Relaxed structures: MgZn6Te7

In MgZn6Te7, every Zn atom was replaced by Cd or Hg. Each began in the structure of MgZn6Te7, and the atoms and the lattice relaxed within its symmetry.

MgCd6Te7 (R3m), relaxed in PBEsol (VASP):
{"group": "R3m", "cell": {"a": 4.59, "c": 78.538}, "sites": [["Cd", "3a", 0, 0, 0.2142], ["Cd", "3a", 0, 0, 0.3574], ["Cd", "3a", 0, 0, 0.4998], ["Cd", "3a", 0, 0, 0.6431], ["Cd", "3a", 0, 0, 0.7853], ["Cd", "3a", 0, 0, 0.9286], ["Mg", "3a", 0, 0, 0.0717], ["Te", "3a", 0, 0, 0.0361], ["Te", "3a", 0, 0, 0.1784], ["Te", "3a", 0, 0, 0.3217], ["Te", "3a", 0, 0, 0.464], ["Te", "3a", 0, 0, 0.6073], ["Te", "3a", 0, 0, 0.7495], ["Te", "3a", 0, 0, 0.8928]]}

MgCd6Te7 (R3m), held on the lattice of MgZn6Te7, relaxed in r2SCAN (VASP):
{"group": "R3m", "cell": {"a": 4.353, "c": 74.903}, "sites": [["Cd", "3a", 0, 0, 0.0713], ["Cd", "3a", 0, 0, 0.2155], ["Cd", "3a", 0, 0, 0.3567], ["Cd", "3a", 0, 0, 0.5007], ["Cd", "3a", 0, 0, 0.6421], ["Cd", "3a", 0, 0, 0.786], ["Mg", "3a", 0, 0, 0.928], ["Te", "3a", 0, 0, 0.1071], ["Te", "3a", 0, 0, 0.2513], ["Te", "3a", 0, 0, 0.3924], ["Te", "3a", 0, 0, 0.5364], ["Te", "3a", 0, 0, 0.6778], ["Te", "3a", 0, 0, 0.8217], ["Te", "3a", 0, 0, 0.963]]}

MgCd6Te7 (R3m), held on the lattice of MgZn6Te7, relaxed in PBEsol (VASP):
{"group": "R3m", "cell": {"a": 4.322, "c": 74.445}, "sites": [["Cd", "3a", 0, 0, 0.214], ["Cd", "3a", 0, 0, 0.3578], ["Cd", "3a", 0, 0, 0.4994], ["Cd", "3a", 0, 0, 0.6432], ["Cd", "3a", 0, 0, 0.7847], ["Cd", "3a", 0, 0, 0.9286], ["Mg", "3a", 0, 0, 0.072], ["Te", "3a", 0, 0, 0.0369], ["Te", "3a", 0, 0, 0.1783], ["Te", "3a", 0, 0, 0.3221], ["Te", "3a", 0, 0, 0.4637], ["Te", "3a", 0, 0, 0.6076], ["Te", "3a", 0, 0, 0.7489], ["Te", "3a", 0, 0, 0.8929]]}
